Relaxed structures: Y3As2Bi

One point defect at a time was put into Y3As2Bi: Bi-on-As antisite; Bi vacancy. The perfect cell has 24 atoms. Its lattice was held, and the atoms relaxed.

A neutral Bi-on-As antisite in Y3As2Bi (P-3m1), 24-atom cell, relaxed in r2SCAN:
{"group": "P3m1", "cell": {"a": 8.419, "c": 10.479}, "sites": [["As", "1c", "2/3", "1/3", 0.1635], ["As", "3d", 0.1672, 0.3344, 0.1596], ["As", "3d", 0.5, 0, 0.8415], ["Bi", "1a", 0, 0, 0.8409], ["Bi", "1b", "1/3", "2/3", 0.4939], ["Bi", "3d", 0.3333, 0.1667, 0.4995], ["Y", "1a", 0, 0, 0.3122], ["Y", "1b", "1/3", "2/3", 0.0005], ["Y", "1c", "2/3", "1/3", 0.6873], ["Y", "3d", 0.0004, 0.5002, 0.3134], ["Y", "3d", 0.1729, 0.3457, 0.6811], ["Y", "3d", 0.3441, 0.172, 0.0055]]}

A neutral Bi-on-As antisite in Y3As2Bi (P-3m1), 24-atom cell, relaxed in PBEsol:
{"group": "P3m1", "cell": {"a": 8.272, "c": 10.426}, "sites": [["As", "1c", "2/3", "1/3", 0.1638], ["As", "3d", 0.1671, 0.3343, 0.1589], ["As", "3d", 0.5001, 0.0001, 0.8421], ["Bi", "1a", 0, 0, 0.8412], ["Bi", "1b", "1/3", "2/3", 0.4932], ["Bi", "3d", 0.3331, 0.1665, 0.4997], ["Y", "1a", 0, 0, 0.3097], ["Y", "1b", "1/3", "2/3", 0.0004], ["Y", "1c", "2/3", "1/3", 0.6899], ["Y", "3d", 0.0006, 0.5003, 0.3112], ["Y", "3d", 0.1735, 0.347, 0.6829], ["Y", "3d", 0.3446, 0.1723, 0.0059]]}

A neutral Bi vacancy in Y3As2Bi (P-3m1), 24-atom cell, relaxed in r2SCAN:
{"group": "P-3m1", "cell": {"a": 8.419, "c": 10.479}, "sites": [["As", "2d", "1/3", "2/3", 0.1618], ["As", "6i", 0.166, 0.332, 0.84], ["Bi", "3f", 0, 0.5, 0.5], ["Y", "1a", 0, 0, 0], ["Y", "2d", "1/3", "2/3", 0.687], ["Y", "3e", 0, 0.5, 0], ["Y", "6i", 0.1666, 0.3332, 0.3121]]}

A neutral Bi vacancy in Y3As2Bi (P-3m1), 24-atom cell, relaxed in PBEsol:
{"group": "P-3m1", "cell": {"a": 8.272, "c": 10.426}, "sites": [["As", "2d", "1/3", "2/3", 0.1608], ["As", "6i", 0.1661, 0.3322, 0.8409], ["Bi", "3f", 0, 0.5, 0.5], ["Y", "1a", 0, 0, 0], ["Y", "2d", "1/3", "2/3", 0.6897], ["Y", "3e", 0, 0.5, 0], ["Y", "6i", 0.1671, 0.3342, 0.3092]]}
